Relaxed structures: SrMgZn2Ge2

In SrMgZn2Ge2, every Zn atom was replaced by Al, Cu or Au. Each began in the structure of SrMgZn2Ge2, and the atoms and the lattice relaxed within its symmetry.

SrMgZn2Ge2 (P-3m1), relaxed in SCAN (VASP):
{"group": "P-3m1", "cell": {"a": 4.281, "c": 7.671}, "sites": [["Ge", "2d", "1/3", "2/3", 0.7301], ["Mg", "1b", 0, 0, 0.5], ["Sr", "1a", 0, 0, 0], ["Zn", "2d", "1/3", "2/3", 0.3252]]}

SrMgAl2Ge2 (P-3m1), relaxed in PBEsol (our DFT code):
{"group": "P-3m1", "cell": {"a": 4.582, "c": 6.945}, "sites": [["Al", "2d", "1/3", "2/3", 0.3352], ["Ge", "2d", "1/3", "2/3", 0.7209], ["Mg", "1b", 0, 0, 0.5], ["Sr", "1a", 0, 0, 0]]}

SrMgAl2Ge2 (P-3m1), relaxed in SCAN (VASP):
{"group": "P-3m1", "cell": {"a": 4.587, "c": 7.081}, "sites": [["Al", "2d", "1/3", "2/3", 0.3451], ["Ge", "2d", "1/3", "2/3", 0.7189], ["Mg", "1b", 0, 0, 0.5], ["Sr", "1a", 0, 0, 0]]}

SrMgCu2Ge2 (P-3m1), relaxed in PBEsol (our DFT code):
{"group": "P-3m1", "cell": {"a": 4.216, "c": 7.227}, "sites": [["Cu", "2d", "1/3", "2/3", 0.3323], ["Ge", "2d", "1/3", "2/3", 0.7116], ["Mg", "1b", 0, 0, 0.5], ["Sr", "1a", 0, 0, 0]]}

SrMgCu2Ge2 (P-3m1), relaxed in SCAN (VASP):
{"group": "P-3m1", "cell": {"a": 4.204, "c": 7.303}, "sites": [["Cu", "2d", "1/3", "2/3", 0.3394], ["Ge", "2d", "1/3", "2/3", 0.708], ["Mg", "1b", 0, 0, 0.5], ["Sr", "1a", 0, 0, 0]]}

SrMgAu2Ge2 (P-3m1), relaxed in SCAN (VASP):
{"group": "P-3m1", "cell": {"a": 4.401, "c": 7.36}, "sites": [["Au", "2d", "1/3", "2/3", 0.3162], ["Ge", "2d", "1/3", "2/3", 0.7134], ["Mg", "1b", 0, 0, 0.5], ["Sr", "1a", 0, 0, 0]]}

SrMgCu2Ge2 (P-3m1), held on the lattice of SrMgZn2Ge2, relaxed in r2SCAN (our DFT code):
{"group": "P-3m1", "cell": {"a": 4.269, "c": 7.906}, "sites": [["Cu", "2d", "1/3", "2/3", 0.3349], ["Ge", "2d", "1/3", "2/3", 0.7072], ["Mg", "1b", 0, 0, 0.5], ["Sr", "1a", 0, 0, 0]]}

SrMgCu2Ge2 (P-3m1), held on the lattice of SrMgZn2Ge2, relaxed in PBEsol (our DFT code):
{"group": "P-3m1", "cell": {"a": 4.288, "c": 7.597}, "sites": [["Cu", "2d", "1/3", "2/3", 0.3355], ["Ge", "2d", "1/3", "2/3", 0.7076], ["Mg", "1b", 0, 0, 0.5], ["Sr", "1a", 0, 0, 0]]}

SrMgCu2Ge2 (P-3m1), held on the lattice of SrMgZn2Ge2, relaxed in SCAN (VASP):
{"group": "P-3m1", "cell": {"a": 4.281, "c": 7.667}, "sites": [["Cu", "2d", "1/3", "2/3", 0.3456], ["Ge", "2d", "1/3", "2/3", 0.7047], ["Mg", "1b", 0, 0, 0.5], ["Sr", "1a", 0, 0, 0]]}
